Hexagonal Cu2SbTe from first principles

The starting structure is a calculated one from the Alexandria database (agm002145886).

How was it computed?
The geometry is from r2SCAN (our DFT code, 500 eV cutoff) under symmetry constraints. Values from the hybrid HSE06 (our DFT code) follow a separate relaxation.

Computing times, on virtual CPUs of a shared Intel Xeon server
Method | k-points | One run
r2SCAN (our DFT code) | 11×11×7 | 46 s on 1 CPU
mBEEF (VASP) | 11×11×7 | not given
r2SCAN+SOC (our DFT code) | 11×11×7 | 3.5 min on 1 CPU
HSE06 (our DFT code) | 9×9×6 | 2.1 min on 4 CPUs
One run is the wall time to compute the 4-atom cell from scratch, at fixed geometry with those k-points, plus any analysis of its bands, orbitals and charges, which differs between methods.

The plasma energy is the unscreened one, from the bands' slopes on the Fermi surface, which was sampled on a fine grid of its own, and not on the k-mesh. It is not the plasmon's energy, which is shifted by transitions between bands. Among metals that have been measured, Drude fits to optical data mostly come within 10% of such values for simple and noble metals. They are up to about 40% lower for transition metals and their compounds, and lower still for strongly correlated ones. The mean over directions is a root mean square. The resistivity is only the part that phonons cause in a perfect, ordered crystal, by the Boltzmann equation with harmonic phonons and no thermal expansion. In tests, half of 74 compounds measured 1.1 to 2 times r2SCAN's value, or 1.2 to 2.1 times PBEsol's, in part from their defects. A quarter measured more, carbides often several times as much, and a few about a third less than was computed. The mean over directions is the inverse of the mean conductivity, and is near a polycrystal's value. HSE06 tends to make a metal's bands too wide and its moments too large, so a GGA is often nearer to measurement.

Where are the atoms?
Hexagonal, P-6m2 (No. 187), with a = 4.179 Å, c = 5.277 Å
Cu 2g (0, 0, 0.242)
Sb 1c (1/3, 2/3, 0)
Te 1f (2/3, 1/3, 1/2)

What is known of its stability?
At 0 K, r2SCAN finds no imaginary vibration in a supercell of 128 atoms. In r2SCAN it is unstable against its elements.

What does the calculation predict?
Method | Formation energy (eV/atom) | Volume per atom (Å³) | Resistivity from phonons at 300 K (mean over directions), in μΩ cm | Drude plasma energy (mean over directions), in eV
r2SCAN | 0.043 | 19.95 | 15.1 | 7.27
HSE06 | −0.006 | 20.09 | n/a | n/a

It has no band gap in r2SCAN. It has none in HSE06 either.